Computed properties of IrPd5 (Amm2)

IrPd5 was modelled from IrNi5 (Amm2) by replacing Ni by Pd.

How was it computed?
We optimised the atoms and lattice with plane-wave r2SCAN in VASP, keeping the symmetry. For comparison we relaxed it with PBEsol (VASP) and the machine-learned potential PET-OMat-S.

Computing times, on virtual CPUs of a shared Intel Xeon server
Method | k-points | One run
r2SCAN (VASP) | 14×9×14 | 1.9 min on 16 CPUs
PBEsol (VASP) | 14×9×14 | 2.3 min on 2 CPUs
MS-PBEl (VASP) | 14×9×14 | 4.1 min on 6 CPUs
PET-OMat-S | n/a | under 1 s on 1 CPU
One run is the wall time to compute the 6-atom cell from scratch, at fixed geometry with those k-points, plus any analysis of its bands, orbitals and charges, which differs between methods.

The density of states is a broadened average over interpolated bands, and can be 20% or more from the value at the Fermi level itself.

Where are the atoms?
The crystal is orthorhombic (Amm2). Its primitive cell in POSCAR format:
IrPd5
1.0
0 -2.7486 0
4.561 0 0
0 1.3743 7.1161
Pd Ir
5 1
Direct
0.0039 0 0.0079
0.6679 0 0.3358
0.3373 0 0.6745
0.7805 0.5 0.561
0.4514 0.5 0.9029
0.1171 0.5 0.2341

What does the calculation predict?
Method | Formation energy (eV/atom) | Volume per atom (Å³) | Bulk modulus (GPa) | Density of states within 0.4 eV of E_F (states/eV per atom)
r2SCAN | 0.114 | 14.87 | n/a | 1.69
PBEsol | 0.106 | 14.47 | n/a | 1.74
PET-OMat-S | 0.088 | 15.16 | 184 | n/a

It has no band gap in r2SCAN, and the states at the Fermi level are mainly Pd d and Ir d.

What is known of its stability?
At 0 K, PET-OMat-S finds no imaginary vibration in a supercell of 48 atoms. In r2SCAN it is unstable against its elements.